Relaxed structures: LuAu

In LuAu, every Lu atom was replaced by Zn or Y. Each began in the structure of LuAu, and the atoms and the lattice relaxed within its symmetry.

LuAu (Pm-3m), relaxed in RPBE (VASP):
{"group": "Pm-3m", "cell": {"a": 3.573}, "sites": [["Au", "1a", 0, 0, 0], ["Lu", "1b", 0.5, 0.5, 0.5]]}

LuAu (Pm-3m), relaxed in PBE (SIESTA):
{"group": "Pm-3m", "cell": {"a": 3.508}, "sites": [["Au", "1a", 0, 0, 0], ["Lu", "1b", 0.5, 0.5, 0.5]]}

YAu (Pm-3m), relaxed in RPBE (VASP):
{"group": "Pm-3m", "cell": {"a": 3.64}, "sites": [["Au", "1a", 0, 0, 0], ["Y", "1b", 0.5, 0.5, 0.5]]}

YAu (Pm-3m), relaxed in PBE (SIESTA):
{"group": "Pm-3m", "cell": {"a": 3.573}, "sites": [["Au", "1a", 0, 0, 0], ["Y", "1b", 0.5, 0.5, 0.5]]}

YAu (Pm-3m), held on the lattice of LuAu, relaxed in PBEsol (our DFT code):
{"group": "Pm-3m", "cell": {"a": 3.478}, "sites": [["Au", "1a", 0, 0, 0], ["Y", "1b", 0.5, 0.5, 0.5]]}

YAu (Pm-3m), held on the lattice of LuAu, relaxed in RPBE (VASP):
{"group": "Pm-3m", "cell": {"a": 3.573}, "sites": [["Au", "1a", 0, 0, 0], ["Y", "1b", 0.5, 0.5, 0.5]]}

YAu (Pm-3m), held on the lattice of LuAu, relaxed in r2SCAN (our DFT code):
{"group": "Pm-3m", "cell": {"a": 3.505}, "sites": [["Au", "1a", 0, 0, 0], ["Y", "1b", 0.5, 0.5, 0.5]]}
